Relaxed structures from a DFT study of As on Ti's site in BaTiO3 (P4mm)

They can include metastable forms and reference structures, such as a clean host or a free molecule. Learned potentials proposed many of the starting structures, and made any amorphous part.

A periodic cell (AsBa12O36Ti11, net moment 1 μB), relaxed in HSE06:
60
Lattice="-3.972 -7.944 -4.1134 3.972 -7.944 4.1134 -7.944 3.972 4.1134" pbc="T T T"
Ti -6.053 -5.978 -2.179
O -2.008 -7.852 -2.052
O -1.962 -11.874 -2.008
O -3.913 -9.916 -2
O -5.92 -7.912 -1.999
O -3.907 -5.955 -2.046
O -7.883 -5.941 -2.005
Ba -3.999 -7.952 -0.005
Ba -7.951 -3.975 -0.04
Ba -3.973 -3.987 -0.044
O -1.978 -13.891 0.125
O -5.944 -9.918 0.14
O -1.982 -9.904 0.132
O -9.926 -5.968 0.12
O -5.932 -5.957 0.138
O -5.897 -1.998 0.101
O -1.97 -1.988 0.131
O -2.001 -5.971 0.259
Ti -6.033 -9.942 1.931
Ti -9.997 -6.065 1.928
As -10.095 -2.093 1.884
Ti -5.975 -2.003 1.919
Ti -2.034 -2.019 1.939
Ti -2.051 -9.938 1.958
Ti -6.014 -5.951 1.954
Ti -2.069 -5.989 2.023
O -5.93 -11.897 2.12
O -1.945 -11.907 2.111
O 1.984 -11.811 2.073
O -7.896 -9.918 2.114
O -3.922 -9.926 2.126
O 0.038 -9.891 2.095
O -5.943 -7.938 2.123
O 2.017 -7.908 2.114
O -7.917 -5.924 2.1
O 0.064 -5.949 2.133
O -5.89 -3.983 2.098
O -1.953 -3.942 2.145
O -7.761 -1.998 2.084
O -3.888 -1.976 2.121
O -5.898 0.026 2.103
O -1.969 -7.945 2.16
O -3.945 -5.968 2.164
Ba -8.001 -0.06 4.033
Ba -4.013 -7.967 4.096
Ba -0.018 -7.956 4.077
Ba -7.974 -7.926 4.067
Ba -3.997 -3.974 4.076
Ba -0.024 -3.97 4.09
Ba -7.986 -3.95 4.054
Ba -3.983 -0.007 4.069
O -5.97 -5.92 4.219
O -5.984 -9.935 4.256
O -1.968 -5.952 4.254
O -5.935 -1.982 4.26
Ti -6.051 -5.978 6.03
Ti -2.065 -5.981 6.066
Ti -6.028 -2.049 6.064
O -3.917 -5.95 6.21
Ba -4.012 -4.013 8.167

A periodic cell (AsBa12O36Ti11, charge +1), relaxed in DD-RSH-CAM:
60
Lattice="-3.972 -7.944 -4.1134 3.972 -7.944 4.1134 -7.944 3.972 4.1134" pbc="T T T"
Ti -6.081 -5.962 -2.171
O -1.98 -11.882 -2.021
O -3.956 -9.915 -2.007
O -5.929 -7.929 -1.999
O -7.89 -5.966 -2.011
O -3.746 -5.952 -2.023
Ba -3.948 -7.911 -0.063
Ba -3.931 -4.011 -0.079
Ba -7.938 -3.963 -0.026
O -1.982 -9.909 0.138
O -9.927 -5.968 0.141
O -5.931 -5.946 0.141
O -1.969 -13.9 0.154
O -5.959 -9.916 0.159
O -5.945 -1.995 0.157
O -1.959 -2.008 0.151
O -1.98 -5.957 0.302
As -9.93 -1.986 1.804
Ti -6.015 -9.928 1.939
Ti -2.055 -9.931 1.939
Ti -9.914 -6.063 1.918
Ti -5.964 -5.967 1.937
Ti -5.821 -2 1.931
Ti -1.898 -2.011 1.939
Ti -2.036 -5.98 2.027
O -5.956 -11.926 2.106
O -1.953 -11.926 2.106
O -7.935 -9.923 2.089
O -3.933 -9.934 2.098
O 0.061 -9.938 2.116
O 1.998 -7.961 2.099
O -5.962 -7.917 2.1
O -7.959 -5.943 2.092
O -5.974 -3.945 2.123
O -9.932 -3.799 2.053
O -8.162 -1.989 2.079
O -3.996 -1.982 2.097
O -9.919 -0.166 2.059
O -5.968 -0.018 2.126
O -1.966 -7.961 2.154
O 0.065 -5.956 2.157
O -3.979 -5.945 2.153
O -1.969 -3.927 2.161
Ba -8.008 -3.936 4.023
Ba -7.994 -0.061 4.028
Ba -3.987 -7.96 4.084
Ba -7.952 -7.943 4.096
Ba -0.009 -7.95 4.078
Ba -3.981 -3.962 4.068
Ba -0.026 -3.968 4.096
Ba -3.96 -0.013 4.061
O -5.957 -9.925 4.176
O -1.992 -5.967 4.281
O -5.967 -5.948 4.267
O -5.986 -1.988 4.26
Ti -6.034 -5.87 6.038
Ti -6.011 -2 6.048
Ti -2.096 -5.962 6.07
O -3.954 -5.976 6.225
Ba -3.969 -3.957 8.206

A periodic cell (AsBa12O36Ti11, charge -1), relaxed in DD-RSH-CAM:
60
Lattice="-3.972 -7.944 -4.1134 3.972 -7.944 4.1134 -7.944 3.972 4.1134" pbc="T T T"
As -2.18 -6.178 -2.258
Ti -6.015 -5.964 -2.191
O -2.057 -7.999 -2.13
O -3.978 -6.046 -2.108
O -1.954 -11.888 -1.996
O -3.926 -9.965 -2.009
O -5.927 -7.947 -1.99
O -7.865 -5.945 -1.986
Ba -7.902 -3.982 -0.051
Ba -3.92 -4.002 -0.086
Ba -3.972 -11.892 -0.011
Ba -3.997 -7.962 0.023
O -1.994 -13.889 0.126
O -9.936 -6.024 0.088
O -5.826 -2.016 0.076
O -5.913 -9.919 0.181
O -1.985 -9.894 0.177
O -5.895 -5.973 0.169
O -1.968 -1.966 0.158
O -2.027 -6.006 0.36
Ti -9.978 -6.042 1.881
Ti -5.888 -1.996 1.897
Ti -1.992 -1.997 1.948
Ti -6.009 -9.936 1.986
Ti -2.008 -9.883 1.989
Ti -5.954 -5.921 1.983
O -5.907 -11.922 2.118
O -1.915 -11.94 2.117
O 1.984 -11.618 2.069
O -7.898 -9.917 2.108
O 0.011 -9.83 2.069
O 2.017 -7.861 2.114
Ti -2.04 -5.958 2.087
O -7.932 -5.93 2.084
O 0.054 -5.939 2.134
O -5.843 -4.002 2.078
O -7.627 -2.033 2.069
O -3.862 -1.99 2.149
O -5.869 0.031 2.075
O -3.921 -9.935 2.161
O -5.934 -7.963 2.158
O -1.991 -7.962 2.21
O -3.964 -5.987 2.221
O -1.968 -3.956 2.164
Ba -7.992 -3.917 4.02
Ba -8.026 -0.083 3.969
Ba -4.023 -7.984 4.136
Ba -7.966 -7.916 4.062
Ba 0.008 -7.93 4.081
Ba -3.963 -3.943 4.091
Ba -3.941 -0.003 4.078
O -6.026 -10.016 4.191
O -5.995 -5.857 4.167
O -1.939 -5.951 4.26
O -5.923 -1.961 4.271
Ti -6.052 -5.905 5.987
Ti -2.04 -5.969 6.067
Ti -6.01 -1.996 6.06
O -3.894 -5.913 6.18
Ba -4.022 -4.014 8.13

A periodic cell (AsBa12O36Ti11, net moment 1 μB), relaxed in DD-RSH-CAM:
60
Lattice="-3.972 -7.944 -4.1134 3.972 -7.944 4.1134 -7.944 3.972 4.1134" pbc="T T T"
Ti -6.054 -5.979 -2.19
O -2.012 -7.833 -2.062
O -3.901 -5.955 -2.05
O -1.965 -11.874 -2.008
O -3.913 -9.916 -1.998
O -5.919 -7.907 -1.995
O -7.882 -5.941 -2.008
Ba -3.999 -7.954 0.006
Ba -7.937 -3.983 -0.047
Ba -3.963 -3.99 -0.047
O -1.979 -13.893 0.134
O -5.944 -9.918 0.149
O -1.984 -9.905 0.142
O -9.932 -5.976 0.128
O -5.89 -2.001 0.102
O -5.93 -5.96 0.159
O -1.97 -1.982 0.152
O -2.006 -5.972 0.289
Ti -6.029 -9.943 1.935
Ti -9.991 -6.088 1.925
As -10.108 -2.124 1.862
Ti -5.958 -2.006 1.911
Ti -2.024 -2.02 1.948
Ti -2.043 -9.934 1.96
Ti -6.003 -5.95 1.964
Ti -2.061 -5.987 2.036
O -5.93 -11.893 2.116
O -1.948 -11.911 2.108
O 1.983 -11.767 2.068
O -7.897 -9.918 2.111
O -3.922 -9.929 2.126
O 0.027 -9.881 2.088
O -5.949 -7.944 2.127
O 2.014 -7.894 2.112
O 0.065 -5.95 2.137
O -7.923 -5.922 2.1
O -5.893 -3.984 2.094
O -7.743 -2.001 2.076
O -3.888 -1.974 2.122
O -5.899 0.029 2.094
O -1.981 -7.946 2.164
O -3.949 -5.971 2.173
O -1.959 -3.938 2.153
Ba -7.992 -3.944 4.047
Ba -8.015 -0.068 4.017
Ba -4.014 -7.97 4.094
Ba -0.015 -7.961 4.075
Ba -7.974 -7.925 4.065
Ba -3.998 -3.97 4.072
Ba -0.024 -3.966 4.092
Ba -3.979 -0.008 4.066
O -5.98 -5.908 4.212
O -5.987 -9.942 4.255
O -1.967 -5.951 4.259
O -5.941 -1.981 4.265
Ti -6.054 -5.978 6.017
Ti -2.062 -5.984 6.063
Ti -6.023 -2.055 6.057
O -3.91 -5.942 6.2
Ba -4.018 -4.027 8.158
